Relaxed structures: Ni2GeSi

In Ni2GeSi, every Ni atom was replaced by Pd or Pt. Each began in the structure of Ni2GeSi, and the atoms and the lattice relaxed within its symmetry.

Pd2GeSi (P21/m), relaxed in PBE (Quantum ESPRESSO) (doubtful):
{"group": "P2_1/m", "cell": {"a": 5.73, "b": 3.501, "c": 6.312, "beta": 90.01}, "sites": [["Ge", "2e", 0.1823, 0.75, 0.5764], ["Pd", "2e", 0.008, 0.75, 0.1808], ["Pd", "2e", 0.4992, 0.75, 0.2953], ["Si", "2e", 0.3166, 0.25, 0.0711]]}

Pt2GeSi (P21/m), held on the lattice of Ni2GeSi, relaxed in PBE (Quantum ESPRESSO):
{"group": "P2_1/m", "cell": {"a": 5.29, "b": 3.407, "c": 5.766, "beta": 90.03}, "sites": [["Ge", "2e", 0.1692, 0.75, 0.5835], ["Pt", "2e", 0.0166, 0.75, 0.1766], ["Pt", "2e", 0.4898, 0.25, 0.6935], ["Si", "2e", 0.3307, 0.25, 0.0798]]}
